Relaxed structures: V3Ni

The amount of Sb in V3Ni was varied, by putting it in place of one Ni atom in cells of 32 and 16 atoms. In each cell the atoms and the lattice relaxed.

Sb substituting for Ni in V3Ni (Pm-3n), 12.5% Sb, relaxed in r2SCAN:
{"group": "Im-3", "cell": {"a": 9.349}, "sites": [["Ni", "6b", 0, 0, 0.5], ["Ni", "8c", 0.25, 0.25, 0.25], ["Sb", "2a", 0, 0, 0], ["V", "24g", 0, 0.1322, 0.2547], ["V", "24g", 0, 0.3789, 0.2513]]}

Sb substituting for Ni in V3Ni (Pm-3n), 12.5% Sb, relaxed in PBEsol:
{"group": "Im-3", "cell": {"a": 9.293}, "sites": [["Ni", "6b", 0, 0, 0.5], ["Ni", "8c", 0.25, 0.25, 0.25], ["Sb", "2a", 0, 0, 0], ["V", "24g", 0, 0.132, 0.2553], ["V", "24g", 0, 0.3782, 0.2511]]}

Sb substituting for Ni in V3Ni (Pm-3n), 12.5% Sb, relaxed in HSE06:
{"group": "Im-3", "cell": {"a": 9.309}, "sites": [["Ni", "6b", 0, 0, 0.5], ["Ni", "8c", 0.25, 0.25, 0.25], ["Sb", "2a", 0, 0, 0], ["V", "24g", 0, 0.1332, 0.251], ["V", "24g", 0, 0.3807, 0.2524]]}

Sb substituting for Ni in V3Ni (Pm-3n), 25% Sb, relaxed in r2SCAN:
{"group": "Fm-3", "cell": {"a": 9.43}, "sites": [["Ni", "4b", 0, 0, 0.5], ["Ni", "8c", 0.25, 0.25, 0.25], ["Sb", "4a", 0, 0, 0], ["V", "48h", 0, 0.1282, 0.2589]]}

Sb substituting for Ni in V3Ni (Pm-3n), 25% Sb, relaxed in PBEsol:
{"group": "Fm-3", "cell": {"a": 9.37}, "sites": [["Ni", "4b", 0, 0, 0.5], ["Ni", "8c", 0.25, 0.25, 0.25], ["Sb", "4a", 0, 0, 0], ["V", "48h", 0, 0.1284, 0.2589]]}

Sb substituting for Ni in V3Ni (Pm-3n), 25% Sb, relaxed in HSE06:
{"group": "Fm-3", "cell": {"a": 9.396}, "sites": [["Ni", "4b", 0, 0, 0.5], ["Ni", "8c", 0.25, 0.25, 0.25], ["Sb", "4a", 0, 0, 0], ["V", "48h", 0, 0.1282, 0.2584]]}
